Relaxed structures: NbMoS3Se

In NbMoS3Se, every Nb atom was replaced by V, Ta or W. Each began in the structure of NbMoS3Se, and the atoms and the lattice relaxed within its symmetry.

VMoS3Se (P3m1), held on the lattice of NbMoS3Se, spin-polarized, relaxed in PBE+D3(BJ) (GPAW):
{"group": "P3m1", "cell": {"a": 3.249, "c": 12.151}, "sites": [["Mo", "1b", "1/3", "2/3", 0.2457], ["S", "1b", "1/3", "2/3", 0.8772], ["S", "1c", "2/3", "1/3", 0.1195], ["S", "1c", "2/3", "1/3", 0.3722], ["Se", "1b", "1/3", "2/3", 0.6246], ["V", "1c", "2/3", "1/3", 0.7608]]}
